Triclinic Sr2IrBiO6 from first principles

This crystal was built from Ba2IrBiO6 (P-1) by replacing Ba by Sr.

We optimised the atoms and lattice with plane-wave PBEsol, keeping the symmetry. For comparison we relaxed it with the hybrid HSE06.

Computing times, on virtual CPUs of a shared AMD EPYC server
Method | k-points | One run
PBEsol | 7×7×6 | 3.2 min on 1 CPU
r2SCAN | 7×7×6 | 83 s on 2 CPUs
HSE06 | 7×7×6 | 1.7 min on 12 CPUs
HSEsol | 7×7×6 | 2.3 min on 8 CPUs
One run is the wall time to compute the 10-atom cell from scratch, at fixed geometry with those k-points, plus any analysis of its bands, orbitals and charges, which differs between methods.

PBEsol often misses the gap of magnetic compounds like this one. The density of states is a broadened average over interpolated bands, and can be 20% or more from the value at the Fermi level itself. Bulk Sr2IrBiO6 was computed with parallel spins. At its relaxed geometry under PBEsol, the lower of two antiparallel starts ends about 20 meV per magnetic atom lower, so the moment, gap and stability given are not the ground state's.

Triclinic, P-1 (No. 2), with a = 5.670 Å, b = 5.779 Å, c = 5.887 Å, α = 61.8°, β = 61.9°, γ = 60.9°
O 2i (0.202, 0.331, 0.678), 2i (0.774, 0.195, 0.343), 2i (0.375, 0.714, 0.173)
Sr 2i (0.242, 0.251, 0.273)
Ir 1h (1/2, 1/2, 1/2)
Bi 1a (0, 0, 0)

Formation energy (eV/atom): PBEsol gives −1.795
Spin moment per atom (μB): PBEsol gives 0.11, HSE06 gives 0.20
Volume per atom (Å³): PBEsol gives 14.10
Bulk modulus (GPa): PBEsol gives 129
Density of states within 0.4 eV of E_F (states/eV per atom): PBEsol gives 0.51
Shear modulus (GPa): PBEsol gives 27
Debye temperature from elasticity (K): PBEsol gives 258

It has no band gap in PBEsol, and the states at the Fermi level are mainly Ir d and O p.

At 0 K, PBEsol finds no imaginary vibration at the zone centre. r2SCAN in a DFT program and the hybrid HSEsol in a DFT program relax the crystal into a higher symmetry, or very nearly so.